Pb2LuNbO6 (Fm-3m)

Pb2LuNbO6 was built from Ba2LaNbO6 (Fm-3m) by replacing Ba by Pb, then replacing La by Lu.

The geometry is from PBEsol (our DFT code, 420 eV cutoff) under symmetry constraints. Single-point runs followed with the hybrid PBE0 (VASP) and SCAN (VASP). Values from the machine-learned potential MACE-MPA-0 follow a separate relaxation.

Computing times, on virtual CPUs of a shared Intel Xeon (Granite Rapids) server
Method | k-points | One run
PBEsol (our DFT code) | 5×5×5 | 20 s on 1 CPU
SCAN (VASP) | 5×5×5 | not given
PBE0 (VASP) | 3×3×3 | not given
MACE-MPA-0 | n/a | under 1 s on 1 CPU
One run is the wall time to compute the 10-atom cell from scratch, at fixed geometry with those k-points, plus any analysis of its bands, orbitals and charges, which differs between methods.

A machine-learned potential finds that this structure, once disturbed, distorts and gains at least 57 meV per atom. The PBE0 k-mesh misses a band edge, which was reached by a step of 0.85 eV along the PBEsol bands. Spin-orbit coupling is left out of the properties listed below, though the crystal holds Pb.

data_Pb2LuNbO6
_symmetry_space_group_name_H-M 'Fm-3m'
_symmetry_Int_Tables_number 225
_cell_length_a 8.258
_cell_length_b 8.258
_cell_length_c 8.258
_cell_angle_alpha 90
_cell_angle_beta 90
_cell_angle_gamma 90
loop_
_atom_site_label
_atom_site_fract_x
_atom_site_fract_y
_atom_site_fract_z
O1 0 0 0.2609
Nb1 0 0 0.5
Pb1 0.25 0.25 0.25
Lu1 0 0 0

Lu has 6 O at 2.15 Å; Nb has 6 O at 1.97 Å.

Property | Method and value
Band gap (eV) | PBEsol gives 2.31, PBE0 gives 4.53, SCAN gives 2.71
Formation energy (eV/atom) | PBEsol gives −2.292, MACE-MPA-0 gives −2.397
Volume per atom (Å³) | PBEsol gives 14.08, MACE-MPA-0 gives 14.60
Harmonic-mean electron mass (m_e) | PBEsol gives 0.269, SCAN gives 0.286
Highest TO phonon at Γ (cm⁻¹) | PBEsol gives 836, MACE-MPA-0 gives 810

In PBEsol the valence edge is mainly O p; the conduction edge is mainly Pb p.

At 0 K, PBEsol finds it unstable, with imaginary vibration at the zone centre (down to 186i cm⁻¹).